Relaxed structures: RuSb2

Films of RuSb2 with (010) faces were cut to different thicknesses. Each has the bulk's composition, and bare surfaces. The in-plane lattice was held at the bulk's, and all atoms relaxed.

The (010) surface of RuSb2 (Pnnm), 6.7 Å film, relaxed in PBEsol (VASP):
6
Lattice="3.1751 0 0 0 5.9549 0 0 0 18.2374" pbc="T T F"
Sb 1.588 4.132 6.468
Ru 0 5.896 7.588
Sb 1.588 1.882 8.35
Sb 0 4.86 9.888
Ru 1.588 2.918 10.649
Sb 0 1.154 11.769

The (010) surface of RuSb2 (Pnnm), 10.0 Å film, relaxed in PBEsol (VASP):
9
Lattice="3.1751 0 0 0 5.9549 0 0 0 21.5691" pbc="T T F"
Sb 1.588 4.151 6.433
Ru 0 5.918 7.592
Sb 1.588 1.924 8.363
Sb 0 4.846 9.842
Ru 1.588 2.977 10.785
Sb 0 1.109 11.727
Sb 1.588 4.031 13.206
Ru 0 0.037 13.977
Sb 1.588 1.804 15.136

The (010) surface of RuSb2 (Pnnm), 13.3 Å film, relaxed in PBEsol (VASP):
12
Lattice="3.1751 0 0 0 5.9549 0 0 0 24.9008" pbc="T T F"
Sb 1.588 4.124 6.457
Ru 0 5.906 7.585
Sb 1.588 1.903 8.382
Sb 0 4.848 9.847
Ru 1.588 2.971 10.79
Sb 0 1.091 11.731
Sb 1.588 4.068 13.169
Ru 0 5.948 14.111
Sb 1.588 1.871 15.054
Sb 0 4.88 16.518
Ru 1.588 2.929 17.316
Sb 0 1.146 18.444

The (010) surface of RuSb2 (Pnnm), 16.7 Å film, relaxed in PBEsol (VASP):
15
Lattice="3.1751 0 0 0 5.9549 0 0 0 28.2325" pbc="T T F"
Sb 1.588 4.134 6.457
Ru 0 5.915 7.588
Sb 1.588 1.911 8.383
Sb 0 4.865 9.852
Ru 1.588 2.984 10.785
Sb 0 1.108 11.745
Sb 1.588 4.063 13.172
Ru 0 0 14.116
Sb 1.588 1.891 15.06
Sb 0 4.847 16.487
Ru 1.588 2.971 17.447
Sb 0 1.09 18.38
Sb 1.588 4.044 19.85
Ru 0 0.04 20.645
Sb 1.588 1.821 21.775
